Crystal record: Gd2Rh12As7 (P-3)

The starting structure is that of Y2Rh12P7 (P-3), with Y replaced by Gd, and P replaced by As.

Method
VASP relaxed the atoms and the lattice in PBE+U, with PBE PAW potentials (As, Rh_pv, Gd), a 520 eV cutoff, Gaussian smearing of 0.1 eV, U = 6 eV on Gd f and 3×3×7 k-points along the computed cell's own vectors. The spins are collinear and spin–orbit coupling is left out, so no moment has an orbital part. An atom's moment is the part within a sphere round it, so the atoms' moments needn't add up to the cell's. In a test, a search of spin orders like the one below ended with antiparallel spins for three in four known antiferromagnets, and with parallel ones for seven in eight ferromagnets.

Computing times, on virtual CPUs of a shared server
Method | k-points | Work | Runs | Total CPU time
PBE+U (VASP) | 3×3×7 | 1 cell of 21 atoms, relaxed | 3 | 5.5 h
A total includes any relaxation, mostly from another method's geometry, and further runs for band edges, spin states, other properties or references, whose cells and meshes can differ.

The PBE+U formation energy is against the pure elements, each relaxed by the same method, and has no fitted corrections. In a test on known compounds, such values lay typically 0.05 eV per atom from measured enthalpies, and over 0.18 in one case of ten. It doesn't show whether the crystal is stable against other compounds.

Structure
The crystal is trigonal (P-3). Its 21-atom cell in fractional coordinates:
a, b, c = 9.971, 9.971, 3.94 Å; α, β, γ = 90°, 90°, 120°
As 0 0 0
As 0.4049 0.2876 0.2508
As 0.7124 0.1172 0.2508
As 0.8828 0.5951 0.2508
As 0.5951 0.7124 0.7492
As 0.2876 0.8828 0.7492
As 0.1172 0.4049 0.7492
Rh 0.4462 0.0647 0.2499
Rh 0.9353 0.3816 0.2499
Rh 0.6184 0.5538 0.2499
Rh 0.5538 0.9353 0.7501
Rh 0.0647 0.6184 0.7501
Rh 0.3816 0.4462 0.7501
Rh 0.149 0.2636 0.2532
Rh 0.7364 0.8854 0.2532
Rh 0.1146 0.851 0.2532
Rh 0.851 0.7364 0.7468
Rh 0.2636 0.1146 0.7468
Rh 0.8854 0.149 0.7468
Gd 0.3333 0.6667 0.2509
Gd 0.6667 0.3333 0.7491

Spin moments in μB, in the same order of atoms:
PBE+U: 0.00 −0.01 −0.01 −0.01 −0.01 −0.01 −0.01 −0.02 −0.02 −0.02 −0.02 −0.02 −0.02 0.01 0.01 0.01 0.01 0.01 0.01 6.89 6.89

Results
Net spin moment of the 21-atom cell: PBE+U gives 14.26 μB
Formation energy: PBE+U gives −0.679 eV/atom
Volume: PBE+U gives 16.15 Å³ per atom

In PBE+U the state given has parallel spins, and no gap or one of under 0.1 eV. Its spins started with sizes of 7 μB on Gd. The crystal was first relaxed from a start with parallel spins, and one other pattern of signs was then tried at that geometry. The first state is the one given. The other had antiparallel spins that cancel, and lay within 1 meV per atom of Gd of it, above or below. So small a difference leaves the true order open. The relaxation kept the symmetry of the atoms and their starting spins. Any distortions of under 0.02 Å were then averaged out.